Computed properties of MoTi2VO8 (Cmm2)

MoTi2VO8 was built from HfTi2VO8 (Cmm2; itself made from TiO2 by substitution) by replacing Hf by Mo.

PBE: plane-wave DFT (VASP), gave the structure
PET-OMat-S: machine-learned potential, relaxed for itself
rSCAN: meta-GGA DFT (VASP), at the PBE geometry

Computing times, on virtual CPUs of a shared server
Method | k-points | One run
PBE (VASP) | 7×7×6 | 3 min on 6 CPUs
rSCAN (VASP) | 7×7×6 | 5.9 min on 12 CPUs
PET-OMat-S | n/a | under 1 s on 1 CPU
One run is the wall time to compute the 12-atom cell from scratch, at fixed geometry with those k-points, plus any analysis of its bands, orbitals and charges, which differs between methods.

The density of states is a broadened average over interpolated bands, and can be 20% or more from the value at the Fermi level itself. PBE often misses the gap of magnetic compounds like this one. The spins were started parallel, and another order may lie lower.

Formation energy (eV/atom): PBE gives −2.563
Spin moment per atom (μB): PBE gives 0.25, rSCAN gives 0.25
Volume per atom (Å³): PBE gives 10.79, PET-OMat-S gives 10.93
Density of states within 0.4 eV of E_F (states/eV per atom): PBE gives 0.38, rSCAN gives 0.27

It has no band gap in PBE, and the states at the Fermi level are mainly V d and Mo d.

At 0 K, PET-OMat-S finds it unstable, with imaginary vibration at the zone centre (down to 116i cm⁻¹).

The crystal is orthorhombic (Cmm2). Its primitive cell in extended XYZ format, in Å:
12
Lattice="3.3095 -3.2876 0 3.3095 3.2876 0 0 0 5.9476" pbc="T T T"
O 3.31 1.327 1.42
O 5.282 0 5.915
O 1.337 0 5.915
O 3.31 -1.327 1.42
O 3.31 1.303 4.44
O 5.295 0 2.954
O 1.324 0 2.954
O 3.31 -1.303 4.44
Ti 3.31 0 3.097
Ti 0 0 4.536
V 3.31 0 0.059
Mo 0 0 1.511